Trigonal RuFe from first principles

RuFe was modelled from RuFe (Cmmm; itself made from Fe by substitution) by relaxing it anew from the CuPt type structure.

Structure relaxed by PBE in the program GPAW. Also run on that structure: LAK (VASP). Relaxed separately: the machine-learned potential PET-OMat-S and PBEsol (VASP).

Computing times, on virtual CPUs of a shared server
Method | k-points | One run
PBE (GPAW) | 14×14×14 | 2.8 min on 4 CPUs
PBEsol (VASP) | 14×14×14 | not given
LAK (VASP) | 14×14×14 | not given
PET-OMat-S | n/a | under 1 s on 1 CPU
One run is the wall time to compute the 2-atom cell from scratch, at fixed geometry with those k-points, plus any analysis of its bands, orbitals and charges, which differs between methods.

The density of states is a broadened average over interpolated bands, and can be 20% or more from the value at the Fermi level itself. The Fermi velocity is from interpolated bands, which at times puts it 10 to 20% too low. Bulk RuFe (CuPt type) was computed with parallel spins. At its relaxed geometry under PBE, one antiparallel start ends about 25 meV per magnetic atom lower, so the moment, gap and stability given are not the ground state's.

{"space_group": "R-3m (No. 166, hexagonal axes)", "abc_angstrom": [2.639, 2.639, 12.704], "angles": [90, 90, 120], "sites": [["Fe", "3a", 0, 0, 0], ["Ru", "3b", 0, 0, 0.5]]}

Formation energy (eV/atom): PBE gives 0.166, PET-OMat-S gives 0.172, PBEsol gives 0.173
Spin moment per atom (μB): PBE gives 0.97, LAK gives 1.84, PBEsol gives 0.73
Volume per atom (Å³): PBE gives 12.77, PET-OMat-S gives 12.88, PBEsol gives 12.04
Bulk modulus (GPa): PET-OMat-S gives 128
Density of states at E_F (states/eV per atom): PBE gives 1.22, LAK gives 1.08, PBEsol gives 1.34
Mean Fermi velocity (10⁵ m/s): PBE gives 3.9, LAK gives 3.3, PBEsol gives 3.8

It has no band gap in PBE, and the states at the Fermi level are mainly Fe d and Ru d.

A sample of this composition has been made, with a cell that fits P63/mmc (quoted by Raub and Plate, 1960).

At 0 K, PET-OMat-S finds no imaginary vibration in a supercell of 64 atoms. In PBE it is unstable against its elements.